Relaxed structures: Zr15SnNb4C8N12

A second Sn atom was put on Zr sites at different distances from the first, in Sn-doped Zr4NbC2N3. All runs used one cell of 40 atoms, in which the atoms and the lattice relaxed.

Zr15SnNb4C8N12 (Cm), relaxed in PBEsol:
{"group": "Cm", "cell": {"a": 11.218, "b": 6.474, "c": 13.687, "beta": 105.9}, "sites": [["C", "2a", 0.0019, 0, 0.0077], ["C", "2a", 0.0021, 0.5, 0.0075], ["C", "2a", 0.098, 0.5, 0.7962], ["C", "2a", 0.1014, 0, 0.7968], ["C", "4b", 0.252, 0.2505, 0.0075], ["C", "4b", 0.3467, 0.2453, 0.7969], ["N", "2a", 0.1958, 0.5, 0.5893], ["N", "2a", 0.1965, 0, 0.5925], ["N", "2a", 0.2974, 0.5, 0.3927], ["N", "2a", 0.2994, 0, 0.3998], ["N", "2a", 0.4012, 0, 0.2056], ["N", "2a", 0.4038, 0.5, 0.2125], ["N", "4b", 0.0469, 0.2474, 0.3955], ["N", "4b", 0.1532, 0.2504, 0.21], ["N", "4b", 0.4459, 0.2509, 0.5897], ["Nb", "2a", 0.0949, 0.5, 0.3052], ["Nb", "2a", 0.1068, 0, 0.3043], ["Nb", "4b", 0.3509, 0.2354, 0.3035], ["Sn", "2a", 0.4026, 0.5, 0.71], ["Zr", "2a", 0.2012, 0, 0.1048], ["Zr", "2a", 0.2019, 0.5, 0.1076], ["Zr", "2a", 0.2993, 0.5, 0.9036], ["Zr", "2a", 0.3009, 0, 0.9043], ["Zr", "2a", 0.3983, 0, 0.6979], ["Zr", "2a", 0.4955, 0, 0.4889], ["Zr", "2a", 0.4969, 0.5, 0.4903], ["Zr", "4b", 0.0511, 0.2521, 0.9033], ["Zr", "4b", 0.1487, 0.2496, 0.6981], ["Zr", "4b", 0.2455, 0.2494, 0.4907], ["Zr", "4b", 0.4518, 0.2504, 0.1063]]}

Zr15SnNb4C8N12 (Cm), relaxed in r2SCAN:
{"group": "Cm", "cell": {"a": 11.305, "b": 6.525, "c": 13.803, "beta": 105.93}, "sites": [["C", "2a", 0.0017, 0, 0.0077], ["C", "2a", 0.0022, 0.5, 0.0076], ["C", "2a", 0.0976, 0.5, 0.7954], ["C", "2a", 0.1007, 0, 0.7959], ["C", "4b", 0.2524, 0.2508, 0.0074], ["C", "4b", 0.3467, 0.2462, 0.7958], ["N", "2a", 0.1958, 0, 0.5925], ["N", "2a", 0.196, 0.5, 0.5897], ["N", "2a", 0.2995, 0.5, 0.3937], ["N", "2a", 0.3014, 0, 0.4059], ["N", "2a", 0.4004, 0, 0.2051], ["N", "2a", 0.4042, 0.5, 0.2118], ["N", "4b", 0.0448, 0.2418, 0.3951], ["N", "4b", 0.1535, 0.2481, 0.2084], ["N", "4b", 0.4459, 0.2526, 0.5902], ["Nb", "2a", 0.0967, 0.5, 0.3098], ["Nb", "2a", 0.1143, 0, 0.3035], ["Nb", "4b", 0.3474, 0.2267, 0.3033], ["Sn", "2a", 0.4028, 0.5, 0.7097], ["Zr", "2a", 0.2004, 0, 0.1016], ["Zr", "2a", 0.2021, 0.5, 0.1078], ["Zr", "2a", 0.2995, 0.5, 0.9037], ["Zr", "2a", 0.3013, 0, 0.904], ["Zr", "2a", 0.3981, 0, 0.6978], ["Zr", "2a", 0.4963, 0.5, 0.4907], ["Zr", "2a", 0.4965, 0, 0.4885], ["Zr", "4b", 0.0509, 0.2524, 0.9029], ["Zr", "4b", 0.149, 0.2496, 0.6991], ["Zr", "4b", 0.2441, 0.252, 0.4903], ["Zr", "4b", 0.4521, 0.2507, 0.1064]]}

Zr7SnNb2C4N6 (P1), close pair, relaxed in PBEsol:
40
Lattice="-3.231 5.6123 -0.0024 -3.2354 -5.6147 0.0083 3.2204 -1.8824 13.1792" pbc="T T T"
Sn -3.231 3.721 1.245
Zr -3.237 -1.864 1.27
Zr -4.833 0.95 1.276
Zr -1.635 0.953 1.276
C -3.234 -3.701 2.677
C -4.837 -0.951 2.698
C -1.628 -0.95 2.696
C -3.232 1.843 2.707
Sn 0.002 0.02 3.84
Zr -1.625 -2.815 4.006
Zr -3.23 -0.018 3.996
Zr -1.603 2.795 4.002
N -1.626 -4.699 5.405
N -3.228 -1.887 5.374
N -0.007 -1.89 5.434
N -1.607 0.908 5.391
Zr 0.005 -3.766 6.727
Zr -1.624 -0.956 6.71
Zr 1.632 -0.957 6.694
Zr 0.001 1.866 6.705
N -3.213 -0.02 7.923
N -1.61 2.774 7.918
N -1.618 -2.823 7.999
N -0.003 -0.015 8.004
Nb -1.521 -4.721 9.179
Nb 0.072 -1.963 9.199
Nb -3.329 -1.832 9.179
Nb -1.721 0.977 9.199
N -1.633 -0.937 10.385
N -0.014 1.862 10.367
N -0.02 -3.764 10.491
N 1.604 -0.927 10.453
Zr -0.01 -0.021 11.744
Zr -0.018 -5.622 11.786
Zr -1.624 -2.809 11.753
Zr 1.59 -2.805 11.774
C -1.616 -4.688 13.08
C -3.245 -1.868 13.068
C -0.018 -1.875 13.089
C -1.645 0.923 13.075

Zr7SnNb2C4N6 (P1), close pair, relaxed in r2SCAN:
40
Lattice="-3.2564 5.6544 0.0025 -3.2576 -5.6551 0.0086 3.2343 -1.8916 13.2818" pbc="T T T"
Zr -3.266 -1.874 1.282
Zr -4.872 0.961 1.293
Zr -1.651 0.962 1.293
Sn -3.259 3.755 1.256
C -3.259 -3.733 2.712
C -4.884 -0.954 2.732
C -1.632 -0.953 2.726
C -3.258 1.863 2.735
Sn 0.002 0.021 3.874
Zr -1.638 -2.832 4.02
Zr -3.254 -0.017 4.018
Zr -1.615 2.818 4.022
N -1.644 -4.736 5.444
N -3.25 -1.901 5.419
N -1.613 0.913 5.43
N -0.008 -1.9 5.478
Zr 0.007 -3.797 6.771
Zr -4.866 -0.967 6.767
Zr -1.627 -0.968 6.763
Zr 0.003 1.877 6.759
N -1.635 -2.843 8.047
N -3.217 -0.016 7.957
N -0.003 -0.014 8.049
N -1.618 2.776 7.957
Nb -1.499 -4.754 9.244
Nb 0.087 -2.004 9.26
Nb -3.399 -1.811 9.252
Nb -1.773 1 9.289
N -1.666 -0.93 10.477
N -0.037 1.887 10.453
N -0.033 -3.786 10.604
N 1.601 -0.923 10.552
Zr -0.021 -0.016 11.843
Zr -0.031 -5.655 11.896
Zr -1.653 -2.818 11.851
Zr 1.586 -2.82 11.882
C -1.646 -4.711 13.191
C -3.282 -1.878 13.18
C -0.033 -1.881 13.194
C -1.667 0.941 13.191

Zr7SnNb2C4N6 (Cm), middle pair, relaxed in PBEsol:
{"group": "Cm", "cell": {"a": 11.227, "b": 6.482, "c": 13.686, "beta": 105.87}, "sites": [["C", "2a", 0.3993, 0.5, 0.2042], ["C", "2a", 0.4007, 0, 0.2033], ["C", "2a", 0.4963, 0, 0.9913], ["C", "2a", 0.497, 0.5, 0.9921], ["C", "4b", 0.1519, 0.2526, 0.2042], ["C", "4b", 0.2469, 0.2494, 0.9913], ["N", "2a", 0.0949, 0.5, 0.7859], ["N", "2a", 0.0987, 0, 0.7924], ["N", "2a", 0.1984, 0.5, 0.6062], ["N", "2a", 0.1988, 0, 0.5975], ["N", "2a", 0.3026, 0.5, 0.409], ["N", "2a", 0.3038, 0, 0.4104], ["N", "4b", 0.0527, 0.2511, 0.4104], ["N", "4b", 0.3462, 0.2474, 0.7924], ["N", "4b", 0.4532, 0.2451, 0.6061], ["Nb", "2a", 0.388, 0, 0.6969], ["Nb", "2a", 0.3977, 0.5, 0.6943], ["Nb", "4b", 0.1538, 0.2341, 0.6969], ["Sn", "2a", 0.0972, 0, 0.2927], ["Sn", "2a", 0.1973, 0.5, 0.093], ["Zr", "2a", 0.0018, 0, 0.5091], ["Zr", "2a", 0.0036, 0.5, 0.5121], ["Zr", "2a", 0.1003, 0.5, 0.3023], ["Zr", "2a", 0.1996, 0, 0.0975], ["Zr", "2a", 0.2981, 0, 0.8955], ["Zr", "2a", 0.2983, 0.5, 0.8912], ["Zr", "4b", 0.0458, 0.2476, 0.8912], ["Zr", "4b", 0.253, 0.2512, 0.5091], ["Zr", "4b", 0.3504, 0.2499, 0.3024], ["Zr", "4b", 0.4484, 0.2488, 0.0975]]}

Zr7SnNb2C4N6 (Cm), far pair, relaxed in PBEsol:
{"group": "Cm", "cell": {"a": 11.208, "b": 6.476, "c": 13.731, "beta": 105.75}, "sites": [["C", "2a", 0.0018, 0.5, 0.008], ["C", "2a", 0.0982, 0.5, 0.7962], ["C", "2a", 0.1013, 0, 0.7967], ["C", "2a", 0.4978, 0.5, 0.0065], ["C", "4b", 0.2533, 0.2553, 0.006], ["C", "4b", 0.3467, 0.2456, 0.7967], ["N", "2a", 0.1966, 0.5, 0.5907], ["N", "2a", 0.1971, 0, 0.5921], ["N", "2a", 0.2972, 0.5, 0.397], ["N", "2a", 0.2979, 0, 0.3945], ["N", "2a", 0.3996, 0, 0.2125], ["N", "2a", 0.402, 0.5, 0.2074], ["N", "4b", 0.0494, 0.2518, 0.3979], ["N", "4b", 0.1552, 0.2453, 0.2132], ["N", "4b", 0.4458, 0.2496, 0.59], ["Nb", "2a", 0.0949, 0, 0.3056], ["Nb", "2a", 0.1018, 0.5, 0.3091], ["Nb", "4b", 0.3546, 0.2583, 0.3052], ["Sn", "2a", 0.1964, 0, 0.092], ["Sn", "2a", 0.4028, 0.5, 0.7095], ["Zr", "2a", 0.2018, 0.5, 0.1082], ["Zr", "2a", 0.2983, 0.5, 0.9008], ["Zr", "2a", 0.3014, 0, 0.9023], ["Zr", "2a", 0.3985, 0, 0.6969], ["Zr", "2a", 0.4961, 0, 0.4889], ["Zr", "2a", 0.4969, 0.5, 0.4914], ["Zr", "4b", 0.0499, 0.2541, 0.9013], ["Zr", "4b", 0.1483, 0.2496, 0.6975], ["Zr", "4b", 0.2463, 0.2507, 0.4915], ["Zr", "4b", 0.4521, 0.2505, 0.1075]]}

Zr7SnNb2C4N6 (Cm), far pair, relaxed in r2SCAN:
{"group": "Cm", "cell": {"a": 11.29, "b": 6.524, "c": 13.835, "beta": 105.74}, "sites": [["C", "2a", 0.3986, 0.5, 0.2042], ["C", "2a", 0.4007, 0, 0.2041], ["C", "2a", 0.4973, 0, 0.992], ["C", "2a", 0.4998, 0.5, 0.993], ["C", "4b", 0.1523, 0.2535, 0.2039], ["C", "4b", 0.2461, 0.2463, 0.9937], ["N", "2a", 0.0982, 0, 0.7961], ["N", "2a", 0.0997, 0.5, 0.788], ["N", "2a", 0.2007, 0.5, 0.6045], ["N", "2a", 0.201, 0, 0.6018], ["N", "2a", 0.3016, 0.5, 0.4082], ["N", "2a", 0.3018, 0, 0.4091], ["N", "4b", 0.0534, 0.2503, 0.4099], ["N", "4b", 0.3441, 0.2541, 0.7871], ["N", "4b", 0.4491, 0.2499, 0.6002], ["Nb", "2a", 0.3979, 0, 0.6894], ["Nb", "2a", 0.4089, 0.5, 0.6953], ["Nb", "4b", 0.1416, 0.2355, 0.6952], ["Sn", "2a", 0.0962, 0, 0.2906], ["Sn", "2a", 0.3017, 0.5, 0.9057], ["Zr", "2a", 0.0018, 0, 0.5078], ["Zr", "2a", 0.0025, 0.5, 0.5116], ["Zr", "2a", 0.1004, 0.5, 0.3026], ["Zr", "2a", 0.1978, 0.5, 0.0976], ["Zr", "2a", 0.2008, 0, 0.0994], ["Zr", "2a", 0.2972, 0, 0.8925], ["Zr", "4b", 0.0474, 0.2488, 0.8936], ["Zr", "4b", 0.2531, 0.2479, 0.5089], ["Zr", "4b", 0.3502, 0.2503, 0.3016], ["Zr", "4b", 0.449, 0.2461, 0.0989]]}

Zr4NbC2N3 (Cm), relaxed in PBEsol:
{"group": "Cm", "cell": {"a": 11.215, "b": 6.475, "c": 13.636, "beta": 105.9}, "sites": [["C", "2a", 0.4008, 0.5, 0.2036], ["C", "2a", 0.4009, 0, 0.2036], ["C", "2a", 0.4971, 0, 0.9922], ["C", "2a", 0.4975, 0.5, 0.9922], ["C", "4b", 0.1508, 0.2501, 0.2036], ["C", "4b", 0.2468, 0.2495, 0.9922], ["N", "2a", 0.0954, 0, 0.7871], ["N", "2a", 0.0968, 0.5, 0.7909], ["N", "2a", 0.1985, 0, 0.6049], ["N", "2a", 0.199, 0.5, 0.5984], ["N", "2a", 0.3023, 0, 0.408], ["N", "2a", 0.3028, 0.5, 0.4078], ["N", "4b", 0.0518, 0.2492, 0.4077], ["N", "4b", 0.3469, 0.2503, 0.7917], ["N", "4b", 0.4526, 0.2534, 0.6055], ["Nb", "2a", 0.3897, 0.5, 0.6958], ["Nb", "2a", 0.3961, 0, 0.693], ["Nb", "4b", 0.1531, 0.2618, 0.6959], ["Zr", "2a", 0.0018, 0.5, 0.5084], ["Zr", "2a", 0.0025, 0, 0.5087], ["Zr", "2a", 0.0999, 0, 0.301], ["Zr", "2a", 0.1001, 0.5, 0.3015], ["Zr", "2a", 0.1989, 0.5, 0.0985], ["Zr", "2a", 0.199, 0, 0.0981], ["Zr", "2a", 0.2977, 0, 0.8938], ["Zr", "2a", 0.2985, 0.5, 0.8962], ["Zr", "4b", 0.0475, 0.2502, 0.8937], ["Zr", "4b", 0.2524, 0.2492, 0.5082], ["Zr", "4b", 0.3499, 0.25, 0.301], ["Zr", "4b", 0.4492, 0.2497, 0.0985]]}

Zr4NbC2N3 (Cm), relaxed in r2SCAN:
{"group": "Cm", "cell": {"a": 11.305, "b": 6.528, "c": 13.753, "beta": 105.79}, "sites": [["C", "2a", 0.4009, 0.5, 0.2041], ["C", "2a", 0.4011, 0, 0.2041], ["C", "2a", 0.4975, 0, 0.9918], ["C", "2a", 0.4983, 0.5, 0.9922], ["C", "4b", 0.1509, 0.2502, 0.2042], ["C", "4b", 0.247, 0.2492, 0.9922], ["N", "2a", 0.0969, 0, 0.7883], ["N", "2a", 0.099, 0.5, 0.7909], ["N", "2a", 0.1938, 0, 0.6039], ["N", "2a", 0.1965, 0.5, 0.5929], ["N", "2a", 0.3022, 0, 0.4082], ["N", "2a", 0.3033, 0.5, 0.4081], ["N", "4b", 0.0508, 0.2488, 0.4076], ["N", "4b", 0.3476, 0.2522, 0.7937], ["N", "4b", 0.4532, 0.2563, 0.6053], ["Nb", "2a", 0.3839, 0.5, 0.696], ["Nb", "2a", 0.3909, 0, 0.689], ["Nb", "4b", 0.1589, 0.2679, 0.6964], ["Zr", "2a", 0.0023, 0, 0.5086], ["Zr", "2a", 0.0993, 0, 0.3], ["Zr", "2a", 0.0998, 0.5, 0.3016], ["Zr", "2a", 0.1989, 0.5, 0.0987], ["Zr", "2a", 0.1991, 0, 0.0979], ["Zr", "2a", 0.2981, 0, 0.8942], ["Zr", "2a", 0.3003, 0.5, 0.8993], ["Zr", "2a", 0.4999, 0, 0.5093], ["Zr", "4b", 0.048, 0.2501, 0.8933], ["Zr", "4b", 0.2519, 0.2468, 0.5086], ["Zr", "4b", 0.3495, 0.25, 0.3002], ["Zr", "4b", 0.4497, 0.2493, 0.0988]]}
